Relaxed structures: In6P3As2Sb

A uniaxial stress strained In6P3As2Sb along [110]. Positive strain is tensile. The atoms and the rest of the lattice relaxed, so that the only stress is the imposed one.

In6P3As2Sb (P-4m2), -1.2% uniaxial strain along [110], relaxed in PBEsol (VASP):
{"group": "C222", "cell": {"a": 5.986, "b": 6.088, "c": 18.23}, "sites": [["As", "4j", 0, 0.5, 0.1625], ["In", "4k", 0.25, 0.25, 0.0785], ["In", "4k", 0.25, 0.25, 0.4038], ["In", "4k", 0.25, 0.25, 0.7535], ["P", "2a", 0, 0, 0], ["P", "4i", 0, 0, 0.3252], ["Sb", "2c", 0, 0.5, 0.5]]}

In6P3As2Sb (P-4m2), -2.4% uniaxial strain along [110], relaxed in PBEsol (VASP):
{"group": "C222", "cell": {"a": 5.913, "b": 6.115, "c": 18.311}, "sites": [["As", "4j", 0, 0.5, 0.1626], ["In", "4k", 0.25, 0.25, 0.0785], ["In", "4k", 0.25, 0.25, 0.4038], ["In", "4k", 0.25, 0.25, 0.7535], ["P", "2a", 0, 0, 0], ["P", "4i", 0, 0, 0.3253], ["Sb", "2c", 0, 0.5, 0.5]]}

In6P3As2Sb (P-4m2), -3.6% uniaxial strain along [110], relaxed in PBEsol (VASP):
{"group": "C222", "cell": {"a": 5.84, "b": 6.143, "c": 18.395}, "sites": [["As", "4j", 0, 0.5, 0.1626], ["In", "4k", 0.25, 0.25, 0.0785], ["In", "4k", 0.25, 0.25, 0.4039], ["In", "4k", 0.25, 0.25, 0.7534], ["P", "2a", 0, 0, 0], ["P", "4i", 0, 0, 0.3253], ["Sb", "2c", 0, 0.5, 0.5]]}

In6P3As2Sb (P-4m2), -3.6% uniaxial strain along [110], relaxed in r2SCAN (VASP):
{"group": "C222", "cell": {"a": 5.861, "b": 6.165, "c": 18.465}, "sites": [["As", "4j", 0, 0.5, 0.1626], ["In", "4k", 0.25, 0.25, 0.0787], ["In", "4k", 0.25, 0.25, 0.4041], ["In", "4k", 0.25, 0.25, 0.7536], ["P", "2a", 0, 0, 0], ["P", "4i", 0, 0, 0.3252], ["Sb", "2c", 0, 0.5, 0.5]]}

In6P3As2Sb (P-4m2), -3.6% uniaxial strain along [110], other dimensions held, relaxed in PBEsol (VASP):
{"group": "C222", "cell": {"a": 5.84, "b": 6.058, "c": 18.158}, "sites": [["As", "4j", 0, 0.5, 0.1626], ["In", "4k", 0.25, 0.25, 0.0785], ["In", "4k", 0.25, 0.25, 0.4037], ["In", "4k", 0.25, 0.25, 0.7535], ["P", "2a", 0, 0, 0], ["P", "4i", 0, 0, 0.3252], ["Sb", "2c", 0, 0.5, 0.5]]}
